Monoclinic Si2SeS3 from first principles

This crystal was built from SiSe2 (Ibam) by replacing 75% of the Se by S in an ordered pattern.

Method
PBE+D3(BJ): plane-wave DFT (GPAW), gave the structure
PET-OMAD-S+D3(BJ): machine-learned potential, relaxed for itself

Computing times, on virtual CPUs of a shared server
Method | k-points | One run
PBE+D3(BJ) (GPAW) | 6×6×6 | 76 s on 2 CPUs
PET-OMAD-S+D3(BJ) | n/a | under 1 s on 1 CPU
One run is the wall time to compute the 6-atom cell from scratch, at fixed geometry with those k-points, plus any analysis of its bands, orbitals and charges, which differs between methods.

The formation energy's elemental references include the S8 molecule. In PBE+D3(BJ), the valence edge lies off the points of symmetry and was only roughly located, which at times puts the hole mass 10% or more off.

Structure
Monoclinic, Cm (No. 8), with a = 11.059 Å, b = 5.601 Å, c = 5.462 Å, β = 119.4°
Si 4b (0.0012, 0.247, 0.004)
S 2a (0.8861, 0, 0.111), 2a (0.1207, 0, 0.909), 2a (0.6198, 0, 0.332)
Se 2a (0.3711, 0, 0.639)

Si has 3 S at 2.15 and 1 Se at 2.28 Å.

Properties
Property | Method and value
Band gap (eV) | PBE+D3(BJ) gives 2.23
Formation energy (eV/atom) | PBE+D3(BJ) gives −0.641, PET-OMAD-S+D3(BJ) gives −0.652
Volume per atom (Å³) | PBE+D3(BJ) gives 24.55, PET-OMAD-S+D3(BJ) gives 22.94
Harmonic-mean electron mass (m_e) | PBE+D3(BJ) gives 0.848
Harmonic-mean hole mass (m_e) | PBE+D3(BJ) gives 1.53

In PBE+D3(BJ) the gap is indirect; the valence edge is mainly S p and Se p; the conduction edge is mainly Si s and S p.

Stability
At 0 K, PET-OMAD-S+D3(BJ) finds almost no stiffness against one strain. Its PBE+D3(BJ) energy of mixing from SiSe2 and SiS2 in the Ibam structure is +4 meV/atom.